Crystal record: Li6AsO5I (F-43m)

This crystal was built from Li6PO5Cl (F-43m) by replacing Cl by I, then replacing P by As.

Method
The geometry is from r2SCAN (our DFT code, 500 eV cutoff) under symmetry constraints. Single-point runs followed with the hybrid HSE06 (our DFT code). Values from PBEsol (our DFT code) follow a separate relaxation.

Computing times, on virtual CPUs of a shared AMD EPYC server
Method | k-points | One run
r2SCAN (our DFT code) | 5×5×5 | 28 s on 1 CPU
PBEsol (our DFT code) | 5×5×5 | 18 s on 1 CPU
r2SCAN+D3(BJ)-ATM (our DFT code) | 5×5×5 | 43 s on 1 CPU
DD-r2SCANH (VASP) | 3×3×3 | not given
HSE06 (our DFT code) | 3×3×3 | 45 s on 1 CPU
RPA@r2SCAN (VASP) | n/a | not given
HSE06+BSE (VASP) | 5×5×5 | not given
One run is the wall time to compute the 13-atom cell from scratch, at fixed geometry with those k-points, plus any analysis of its bands, orbitals and charges, which differs between methods. One run of DD-r2SCANH (VASP) leaves out the run for its permittivity. Semilocal runs correct the energies, forces and stresses of HSE06 (our DFT code) for a coarse k-mesh, and a single run's time leaves them out. The time of a method with +BSE in its name includes its semilocal bands and screening, but not the run whose gap it borrows. The RPA's time for a cell covers about twenty starts of its program, on the primitive cell and several k-meshes, which count as one run.

Spin-orbit coupling is left out of the properties listed below, though the crystal holds I. The formation energy's elemental references include the I2 molecule. The HSE06 k-mesh is coarse, which can put its gap about 0.05 eV off.

Properties
Property | Method and value
Band gap (eV) | r2SCAN gives 4.39, HSE06 gives 5.34, PBEsol gives 3.61
Formation energy (eV/atom) | r2SCAN gives −1.953, PBEsol gives −1.848
Volume per atom (Å³) | r2SCAN gives 12.03, PBEsol gives 11.97
Mean static permittivity | r2SCAN gives 7.9, PBEsol gives 8.3
Bulk modulus (GPa) | PBEsol gives 57
Harmonic-mean electron mass (m_e) | r2SCAN gives 0.525, HSE06 gives 0.496, PBEsol gives 0.516

In r2SCAN the valence edge is mainly O p and I p. The hybrid DD-r2SCANH in the program VASP disagrees on the band gap, giving 7.06 eV. Excitons were added by the Bethe-Salpeter equation (HSE06+BSE, in VASP), on r2SCAN bands moved rigidly to the gap of HSE06. The equation's k-mesh and limited bands can put its refractive index 5% off, or 10% near the absorption edge. HSE06's gap is often 1 to 3 eV too narrow in a wide-gap crystal, and about 1 eV in a thin film, which puts the excitons too low by as much, and an index up to 15% too high. In HSE06+BSE, the mean refractive index at 589 nm is 1.88. The cohesive energies that follow leave out zero-point motion and spin-orbit coupling. Auxiliary-field quantum Monte Carlo (AFQMC, in our DFT code with VASP) gives a cohesive energy of 4.16 ± 0.06 eV/atom at the r2SCAN geometry, while PBEsol gives 4.27, r2SCAN gives 4.06, Hartree-Fock gives 2.58 and the RPA on Hartree-Fock's orbitals gives 3.79.

Stability
At 0 K, r2SCAN finds no imaginary vibration at the zone centre. The RPA's numerical error is about 5 meV per atom in a crystal with a clear gap and 15 in one without, or at times three times that, so it doesn't resolve smaller differences. In RPA@r2SCAN (VASP), at the r2SCAN geometry, this crystal's formation energy from the elements is −2.033 eV/atom.

Structure
data_Li6AsO5I
_symmetry_space_group_name_H-M 'F-43m'
_symmetry_Int_Tables_number 216
_cell_length_a 8.551
_cell_length_b 8.551
_cell_length_c 8.551
_cell_angle_alpha 90
_cell_angle_beta 90
_cell_angle_gamma 90
loop_
_atom_site_label
_atom_site_fract_x
_atom_site_fract_y
_atom_site_fract_z
Li1 0 0 0.2326
O1 0 0 0
O2 0.1357 0.1357 0.6357
As1 0.25 0.25 0.75
I1 0.25 0.25 0.25